Rb2CAs2 (C2/m)

Rb2CAs2 was modelled from Rb2CN2 (C2/m) by replacing N by As.

The geometry is from r2SCAN (our DFT code, 500 eV cutoff) under symmetry constraints. Single-point runs followed with the hybrid HSE06 (our DFT code). Values from PBEsol (our DFT code) and the machine-learned potential PET-OMat-S follow a separate relaxation.

Computing times, on virtual CPUs of a shared AMD EPYC server
Method | k-points | One run
r2SCAN (our DFT code) | 6×6×5 | 40 s on 1 CPU
PBEsol (our DFT code) | 6×6×5 | 28 s on 1 CPU
MVS (VASP) | 6×6×5 | not given
rSCAN (GPAW) | 6×6×5 | not given
HSE06 (our DFT code) | 3×3×3 | 23 s on 1 CPU
r2SCAN50 (our DFT code) | 3×3×3 | 57 s on 1 CPU
PET-OMat-S | n/a | under 1 s on 1 CPU
One run is the wall time to compute the 5-atom cell from scratch, at fixed geometry with those k-points, plus any analysis of its bands, orbitals and charges, which differs between methods.

A machine-learned potential finds that this structure, once disturbed, distorts and gains at least 19 meV per atom. The formation energy's elemental references include diamond-cubic C.

The crystal is monoclinic (C2/m). Its primitive cell in extended XYZ format, in Å:
5
Lattice="3.6507 -3.5895 0.043 3.6507 3.5895 0.043 -2.2 0 6.7245" pbc="T T T"
C 0 0 0
As 0.917 0 1.503
As 4.184 0 5.307
Rb 0.516 0 5.05
Rb 4.585 0 1.76

Property | r2SCAN | HSE06 | PBEsol | PET-OMat-S
Band gap (eV) | 1.64 | 1.99 | 1.35 | n/a
Formation energy (eV/atom) | −0.137 | n/a | 0.067 | −0.010
Volume per atom (Å³) | 35.38 | n/a | 34.05 | 37.17
Mean static permittivity | 6.8 | n/a | 7.6 | n/a
Mean electronic permittivity | 3.87 | n/a | 4.36 | n/a
Highest TO phonon at Γ (cm⁻¹) | 1120 | n/a | 1102 | 1094

In r2SCAN the gap is indirect; the valence edge is mainly As p. r2SCAN50 typically makes a semiconductor's gap 2.2 eV too wide. The hybrid r2SCAN50 in our DFT code disagrees on the band gap, giving 4.00 eV.

At 0 K, r2SCAN finds a vibration that is very soft or unstable.